Relaxed structures: Hf2VSe6

Biaxial strain was applied to a sheet of Hf2VSe6 in its plane. Positive strain is tensile. Only the atoms relaxed in the strained cells.

A sheet of Hf2VSe6, spin-polarized, relaxed in PBEsol (Quantum ESPRESSO):
9
Lattice="9.4642 0.0012 0 -0.6772 3.5144 0 0 0 16.2454" pbc="T T F"
Se 1.928 0.372 6.536
Se 4.727 2.733 6.508
Se 8.233 1.586 6.592
V 0 0 8.123
Hf 6.15 1.185 8.112
Hf 2.637 2.331 8.134
Se 4.06 0.782 9.738
Se 0.554 1.929 9.654
Se 6.859 3.144 9.709

A sheet of Hf2VSe6, -2.4% biaxial strain in its plane, spin-polarized, relaxed in PBEsol (Quantum ESPRESSO):
9
Lattice="9.2373 0.0012 0 -0.661 3.4302 0 0 0 16.2454" pbc="T T F"
Se 1.876 0.362 6.495
Se 4.617 2.668 6.471
Se 8.033 1.548 6.555
V 0 0 8.123
Hf 6.005 1.157 8.118
Hf 2.571 2.274 8.127
Se 0.543 1.883 9.69
Se 3.959 0.763 9.775
Se 6.7 3.07 9.751

A sheet of Hf2VSe6, -1.2% biaxial strain in its plane, spin-polarized, relaxed in PBEsol (Quantum ESPRESSO):
9
Lattice="9.3508 0.0012 0 -0.6691 3.4724 0 0 0 16.2454" pbc="T T F"
Se 1.903 0.367 6.516
Se 4.672 2.701 6.489
Se 8.133 1.567 6.573
V 0 0 8.123
Hf 6.078 1.171 8.115
Hf 2.604 2.302 8.131
Se 0.549 1.906 9.672
Se 6.779 3.107 9.73
Se 4.01 0.773 9.756

A sheet of Hf2VSe6, +1.2% biaxial strain in its plane, spin-polarized, relaxed in PBEsol (Quantum ESPRESSO):
9
Lattice="9.578 0.0012 0 -0.6853 3.5567 0 0 0 16.2454" pbc="T T F"
Se 4.782 2.766 6.526
Se 1.954 0.377 6.557
Se 8.332 1.606 6.612
V 0 0 8.123
Hf 6.222 1.199 8.109
Hf 2.671 2.359 8.136
Se 0.56 1.952 9.633
Se 4.111 0.792 9.719
Se 6.939 3.181 9.689

A sheet of Hf2VSe6, +2.4% biaxial strain in its plane, spin-polarized, relaxed in PBEsol (Quantum ESPRESSO):
9
Lattice="9.6916 0.0012 0 -0.6935 3.5989 0 0 0 16.2454" pbc="T T F"
Se 4.836 2.798 6.544
Se 1.98 0.382 6.578
Se 8.433 1.625 6.635
V 0 0 8.123
Hf 6.293 1.213 8.106
Hf 2.705 2.387 8.14
Se 0.565 1.975 9.61
Se 4.162 0.802 9.701
Se 7.018 3.219 9.667
